Relaxed structures: BiAuO3

The amount of N in BiAuO3 was varied, by putting it in place of one O atom (1-fold site) in cells of 20 and 10 atoms. In each cell the atoms and the lattice relaxed.

BiAuO3 (Ama2), relaxed in PBEsol (GPAW) (doubtful):
{"group": "Ama2", "cell": {"a": 5.652, "b": 13.277, "c": 3.956}, "sites": [["Au", "4b", 0.25, 0.4201, 0.7229], ["Bi", "4b", 0.25, 0.1753, 0.5336], ["O", "4a", 0, 0, 0.4674], ["O", "8c", 0.0074, 0.3223, 0.547]]}

N substituting for O (1-fold site) in BiAuO3 (Ama2), 8.33% N, relaxed in PBEsol (GPAW) (doubtful):
20
Lattice="2.9105 -0.0082 -6.3277 -4.8199 -0.0309 -4.845 -1.9102 6.6406 0.3898" pbc="T T T"
Au -1.559 2.226 -9.771
Bi -2.708 5.602 -9.599
O -0.652 0.902 -8.559
O -2.238 3.318 -8.228
O -4.496 5.642 -7.707
Au -1.057 4.371 -6.99
Bi -2.282 0.886 -6.774
Au -4.916 4.357 -6.229
O -0.176 5.689 -5.766
O -0.148 0.968 -5.685
O -1.763 3.379 -5.39
N -4.037 5.675 -5.014
O -4.035 0.951 -4.924
O -5.646 3.301 -4.673
Au -0.609 2.249 -4.202
Bi -1.86 5.597 -4.003
O 0.259 0.911 -2.987
O -1.304 3.302 -2.639
O -3.501 5.654 -2.137
Bi -1.339 1.004 -1.196

N substituting for O (1-fold site) in BiAuO3 (Ama2), 16.7% N, relaxed in PBEsol (GPAW) (doubtful):
10
Lattice="-3.8224 -0.0481 0.7517 -0.9283 -0.0261 -5.5854 -1.9946 -6.7087 0.3603" pbc="T T T"
O -3.701 -3.309 -5.034
O -5.963 -5.785 -4.557
Au -2.579 -4.449 -3.835
Bi -3.718 -1.12 -3.661
O -1.557 -1.018 -2.501
O -3.234 -3.294 -2.333
O -5.556 -5.871 -1.887
Au -2.007 -2.29 -1.025
Bi -3.315 -5.801 -0.813
N -1.168 -0.973 0.213
